Relaxed structures: C16H11BrO

Hydrostatic pressure was applied to C16H11BrO. The atoms and the lattice relaxed at each pressure.

C16H11BrO (P21/c), relaxed in HSE06+D3 (VASP):
{"group": "P2_1/c", "cell": {"a": 9.143, "b": 8.175, "c": 17.607, "beta": 110.78}, "sites": [["Br", "4e", 0.027, 0.0154, 0.855], ["C", "4e", 0.1276, 0.1023, 0.2314], ["C", "4e", 0.1985, 0.0039, 0.3083], ["C", "4e", 0.2127, 0.1609, 0.4595], ["C", "4e", 0.2158, 0.2461, 0.5266], ["C", "4e", 0.2423, 0.565, 0.1916], ["C", "4e", 0.244, 0.6493, 0.1253], ["C", "4e", 0.346, 0.1562, 0.4357], ["C", "4e", 0.3468, 0.0759, 0.3654], ["C", "4e", 0.3523, 0.1694, 0.0747], ["C", "4e", 0.3764, 0.0233, 0.7398], ["C", "4e", 0.3801, 0.6534, 0.1041], ["C", "4e", 0.3825, 0.7369, 0.0357], ["C", "4e", 0.4821, 0.0694, 0.3454], ["C", "4e", 0.4835, 0.1744, 0.0553], ["C", "4e", 0.4849, 0.2396, 0.4855], ["C", "4e", 0.4904, 0.5219, 0.7783], ["H", "4e", 0.0691, 0.2096, 0.2446], ["H", "4e", 0.109, 0.0933, 0.4246], ["H", "4e", 0.1133, 0.2481, 0.544], ["H", "4e", 0.1387, 0.563, 0.2077], ["H", "4e", 0.1419, 0.7162, 0.0875], ["H", "4e", 0.2169, 0.1462, 0.2088], ["H", "4e", 0.2782, 0.6996, 0.4975], ["H", "4e", 0.3531, 0.1018, 0.1277], ["H", "4e", 0.3725, 0.0935, 0.7912], ["H", "4e", 0.3912, 0.5952, 0.7421], ["H", "4e", 0.4102, 0.6131, 0.4074], ["O", "4e", 0.136, 0.6151, 0.8244]]}

C16H11BrO (P21/c), relaxed in rVV10 (our DFT code):
{"group": "P2_1/c", "cell": {"a": 9.073, "b": 8.003, "c": 17.497, "beta": 110.58}, "sites": [["Br", "4e", 0.0324, 0.0213, 0.8581], ["C", "4e", 0.1272, 0.1023, 0.2307], ["C", "4e", 0.1969, 0.0022, 0.3088], ["C", "4e", 0.2113, 0.1602, 0.4623], ["C", "4e", 0.2136, 0.2481, 0.5304], ["C", "4e", 0.2351, 0.5659, 0.1916], ["C", "4e", 0.2371, 0.651, 0.1237], ["C", "4e", 0.3465, 0.1555, 0.4383], ["C", "4e", 0.3474, 0.0746, 0.3664], ["C", "4e", 0.3517, 0.1656, 0.0792], ["C", "4e", 0.3706, 0.0244, 0.7406], ["C", "4e", 0.375, 0.6546, 0.1023], ["C", "4e", 0.3776, 0.7389, 0.0326], ["C", "4e", 0.485, 0.0687, 0.3461], ["C", "4e", 0.4856, 0.1709, 0.0597], ["C", "4e", 0.4877, 0.2411, 0.4891], ["C", "4e", 0.4939, 0.524, 0.7778], ["H", "4e", 0.0659, 0.2124, 0.2429], ["H", "4e", 0.1063, 0.0908, 0.4269], ["H", "4e", 0.1093, 0.2493, 0.0478], ["H", "4e", 0.13, 0.5645, 0.208], ["H", "4e", 0.1336, 0.719, 0.0851], ["H", "4e", 0.217, 0.1467, 0.2071], ["H", "4e", 0.2718, 0.6965, 0.4936], ["H", "4e", 0.3519, 0.096, 0.1326], ["H", "4e", 0.3662, 0.0952, 0.793], ["H", "4e", 0.3934, 0.5991, 0.7412], ["H", "4e", 0.4068, 0.608, 0.4024], ["O", "4e", 0.1303, 0.6172, 0.8264]]}

C16H11BrO (P21/c), at 1.5 GPa, relaxed in HSE06+D3 (VASP):
{"group": "P2_1/c", "cell": {"a": 8.862, "b": 7.863, "c": 17.053, "beta": 110.98}, "sites": [["Br", "4e", 0.0385, 0.0247, 0.8567], ["C", "4e", 0.1262, 0.0939, 0.2313], ["C", "4e", 0.1983, 0.5069, 0.8109], ["C", "4e", 0.2095, 0.246, 0.5338], ["C", "4e", 0.2098, 0.154, 0.4661], ["C", "4e", 0.2279, 0.5716, 0.1896], ["C", "4e", 0.2316, 0.6598, 0.1217], ["C", "4e", 0.347, 0.1537, 0.4416], ["C", "4e", 0.3473, 0.1596, 0.0819], ["C", "4e", 0.35, 0.0698, 0.3696], ["C", "4e", 0.363, 0.0261, 0.7382], ["C", "4e", 0.3714, 0.6592, 0.0997], ["C", "4e", 0.3755, 0.7464, 0.0297], ["C", "4e", 0.4833, 0.1624, 0.0626], ["C", "4e", 0.4877, 0.2457, 0.492], ["C", "4e", 0.4891, 0.067, 0.3489], ["C", "4e", 0.4999, 0.0292, 0.7194], ["H", "4e", 0.0698, 0.2083, 0.245], ["H", "4e", 0.1039, 0.2452, 0.5518], ["H", "4e", 0.1058, 0.0778, 0.4314], ["H", "4e", 0.1217, 0.5739, 0.2066], ["H", "4e", 0.1285, 0.7333, 0.0834], ["H", "4e", 0.2183, 0.1352, 0.2073], ["H", "4e", 0.2696, 0.6845, 0.4906], ["H", "4e", 0.3458, 0.0857, 0.1349], ["H", "4e", 0.3567, 0.1002, 0.7904], ["H", "4e", 0.4003, 0.6103, 0.7446], ["H", "4e", 0.4091, 0.5943, 0.3996], ["O", "4e", 0.1334, 0.6297, 0.8282]]}

C16H11BrO (P21/c), at 1.5 GPa, relaxed in rVV10 (our DFT code):
{"group": "P2_1/c", "cell": {"a": 8.846, "b": 7.749, "c": 17.053, "beta": 110.83}, "sites": [["Br", "4e", 0.0427, 0.0286, 0.8579], ["C", "4e", 0.1269, 0.0945, 0.232], ["C", "4e", 0.1973, 0.5073, 0.8124], ["C", "4e", 0.2084, 0.25, 0.037], ["C", "4e", 0.2093, 0.1548, 0.469], ["C", "4e", 0.2232, 0.5734, 0.1887], ["C", "4e", 0.2272, 0.6624, 0.1198], ["C", "4e", 0.3471, 0.1541, 0.0853], ["C", "4e", 0.3478, 0.1538, 0.4444], ["C", "4e", 0.3505, 0.0694, 0.3712], ["C", "4e", 0.3587, 0.0267, 0.7375], ["C", "4e", 0.368, 0.6611, 0.0976], ["C", "4e", 0.372, 0.7488, 0.0268], ["C", "4e", 0.4853, 0.1585, 0.0663], ["C", "4e", 0.4901, 0.2475, 0.4954], ["C", "4e", 0.491, 0.0673, 0.3502], ["C", "4e", 0.4972, 0.0307, 0.7184], ["H", "4e", 0.0684, 0.2115, 0.2445], ["H", "4e", 0.1012, 0.2491, 0.0545], ["H", "4e", 0.1044, 0.0775, 0.434], ["H", "4e", 0.1162, 0.5763, 0.206], ["H", "4e", 0.1233, 0.7368, 0.0809], ["H", "4e", 0.2189, 0.1359, 0.207], ["H", "4e", 0.265, 0.6812, 0.4873], ["H", "4e", 0.3449, 0.0772, 0.1381], ["H", "4e", 0.3517, 0.102, 0.7901], ["H", "4e", 0.4024, 0.6137, 0.7455], ["H", "4e", 0.4061, 0.5894, 0.3957], ["O", "4e", 0.128, 0.6286, 0.8313]]}

C16H11BrO (P21/c), at 1.5 GPa, relaxed in r2SCAN+D3(BJ) (our DFT code):
{"group": "P2_1/c", "cell": {"a": 8.807, "b": 7.738, "c": 17.024, "beta": 110.87}, "sites": [["Br", "4e", 0.0414, 0.0299, 0.8557], ["C", "4e", 0.1274, 0.0915, 0.2324], ["C", "4e", 0.1972, 0.5092, 0.8129], ["C", "4e", 0.2093, 0.2478, 0.5366], ["C", "4e", 0.2096, 0.1533, 0.4687], ["C", "4e", 0.2249, 0.5732, 0.189], ["C", "4e", 0.2287, 0.6618, 0.1204], ["C", "4e", 0.3475, 0.1526, 0.444], ["C", "4e", 0.3476, 0.1561, 0.0843], ["C", "4e", 0.3501, 0.0683, 0.3713], ["C", "4e", 0.3604, 0.0265, 0.7375], ["C", "4e", 0.3693, 0.6606, 0.0983], ["C", "4e", 0.3731, 0.7482, 0.0278], ["C", "4e", 0.4852, 0.1599, 0.0651], ["C", "4e", 0.4895, 0.2464, 0.4945], ["C", "4e", 0.49, 0.0668, 0.35], ["C", "4e", 0.4985, 0.0306, 0.7184], ["H", "4e", 0.0708, 0.2088, 0.2453], ["H", "4e", 0.1027, 0.248, 0.5543], ["H", "4e", 0.1047, 0.0765, 0.4338], ["H", "4e", 0.1182, 0.5763, 0.2062], ["H", "4e", 0.1251, 0.7359, 0.0816], ["H", "4e", 0.2198, 0.1317, 0.2079], ["H", "4e", 0.2666, 0.6815, 0.4887], ["H", "4e", 0.3458, 0.0796, 0.137], ["H", "4e", 0.3537, 0.1015, 0.7899], ["H", "4e", 0.4014, 0.6133, 0.7457], ["H", "4e", 0.4065, 0.5906, 0.3974], ["O", "4e", 0.1282, 0.6293, 0.8315]]}

C16H11BrO (P21/c), at 3 GPa, relaxed in HSE06+D3 (VASP):
{"group": "P2_1/c", "cell": {"a": 8.701, "b": 7.686, "c": 16.725, "beta": 110.87}, "sites": [["Br", "4e", 0.0433, 0.0304, 0.858], ["C", "4e", 0.1256, 0.0883, 0.2313], ["C", "4e", 0.1971, 0.5139, 0.8124], ["C", "4e", 0.2055, 0.2478, 0.5377], ["C", "4e", 0.2077, 0.1503, 0.4701], ["C", "4e", 0.2219, 0.5721, 0.1901], ["C", "4e", 0.226, 0.662, 0.121], ["C", "4e", 0.3439, 0.152, 0.085], ["C", "4e", 0.3469, 0.1513, 0.4447], ["C", "4e", 0.3506, 0.0648, 0.3718], ["C", "4e", 0.3576, 0.0309, 0.7385], ["C", "4e", 0.3676, 0.6599, 0.0982], ["C", "4e", 0.3722, 0.7497, 0.0272], ["C", "4e", 0.4829, 0.156, 0.066], ["C", "4e", 0.4888, 0.2475, 0.4953], ["C", "4e", 0.4916, 0.0636, 0.3502], ["C", "4e", 0.4962, 0.0361, 0.7188], ["H", "4e", 0.0699, 0.2065, 0.2453], ["H", "4e", 0.0978, 0.2467, 0.5558], ["H", "4e", 0.1036, 0.0693, 0.4358], ["H", "4e", 0.1147, 0.5762, 0.208], ["H", "4e", 0.122, 0.7386, 0.0823], ["H", "4e", 0.2197, 0.1296, 0.207], ["H", "4e", 0.2651, 0.6783, 0.4879], ["H", "4e", 0.3408, 0.0722, 0.1374], ["H", "4e", 0.3503, 0.1073, 0.7913], ["H", "4e", 0.4035, 0.6213, 0.7457], ["H", "4e", 0.4085, 0.5847, 0.3961], ["O", "4e", 0.1295, 0.6374, 0.8307]]}
